Relaxed structures: InGaSSe

Sheets with different numbers of (0001) layers were taken from layered InGaSSe, stacked as in the bulk. Each sheet stands free in vacuum, and its atoms and in-plane lattice relaxed.

A sheet of InGaSSe (P3m1), 3 layers, relaxed in PBE+D3(BJ) (GPAW):
12
Lattice="3.8062 0 0 -1.9031 3.2963 0 0 0 34.1288" pbc="T T F"
S 1.903 1.099 6.458
Ga 0 2.198 7.472
In 0 2.198 10.091
Se 1.903 1.099 11.496
S 0 2.198 14.518
In 1.903 1.099 15.74
Ga 1.903 1.099 18.36
Se 0 2.198 19.537
S 1.903 1.099 22.625
Ga 0 2.198 23.636
In 0 2.198 26.254
Se 1.903 1.099 27.663
